Relaxed structures: ZrMo2N3

In ZrMo2N3, a fraction x of the Mo atoms was replaced by W. Every composition used one cell of 12 atoms with 4 of these sites, and the atoms and the lattice relaxed.

Zr2Mo3WN6 (Cm), relaxed in PBEsol (VASP):
{"group": "Cm", "cell": {"a": 14.967, "b": 2.936, "c": 5.763, "beta": 90.17}, "sites": [["Mo", "2a", 0.0045, 0.5, 0.0012], ["Mo", "2a", 0.3397, 0.5, 0.4977], ["Mo", "2a", 0.4949, 0, 0.5013], ["N", "2a", 0.0517, 0, 0.7504], ["N", "2a", 0.1116, 0.5, 0.2462], ["N", "2a", 0.2184, 0.5, 0.7599], ["N", "2a", 0.2789, 0, 0.2482], ["N", "2a", 0.3893, 0, 0.7435], ["N", "2a", 0.4491, 0.5, 0.2518], ["W", "2a", 0.1596, 0, 0.0003], ["Zr", "2a", 0.1677, 0, 0.5007], ["Zr", "2a", 0.3347, 0.5, 0.9987]]}

ZrMoWN3 (Cmc21), relaxed in PBEsol (VASP):
{"group": "Cmc2_1", "cell": {"a": 2.932, "b": 14.94, "c": 5.787}, "sites": [["Mo", "4a", 0, 0.4955, 0.501], ["N", "4a", 0, 0.0516, 0.7527], ["N", "4a", 0, 0.28, 0.2546], ["N", "4a", 0, 0.388, 0.7431], ["W", "4a", 0, 0.1603, 0.9988], ["Zr", "4a", 0, 0.1658, 0.4997]]}

Zr2MoW3N6 (Cm), relaxed in PBEsol (VASP):
{"group": "Cm", "cell": {"a": 14.935, "b": 2.931, "c": 5.8, "beta": 90.08}, "sites": [["Mo", "2a", 0.0042, 0.5, 0.0005], ["N", "2a", 0.0514, 0, 0.7484], ["N", "2a", 0.1108, 0.5, 0.2455], ["N", "2a", 0.2196, 0.5, 0.7575], ["N", "2a", 0.28, 0, 0.2524], ["N", "2a", 0.3887, 0, 0.7437], ["N", "2a", 0.4493, 0.5, 0.2531], ["W", "2a", 0.1602, 0, 0.9995], ["W", "2a", 0.339, 0.5, 0.4989], ["W", "2a", 0.4952, 0, 0.5005], ["Zr", "2a", 0.1672, 0, 0.5003], ["Zr", "2a", 0.3344, 0.5, 0.9997]]}

ZrW2N3 (Cmc21), relaxed in PBEsol (VASP):
{"group": "Cmc2_1", "cell": {"a": 2.929, "b": 14.932, "c": 5.816}, "sites": [["N", "4a", 0, 0.0506, 0.7492], ["N", "4a", 0, 0.2804, 0.2552], ["N", "4a", 0, 0.3898, 0.7459], ["W", "4a", 0, 0.161, 0.9995], ["W", "4a", 0, 0.4955, 0.4999], ["Zr", "4a", 0, 0.167, 0.5002]]}
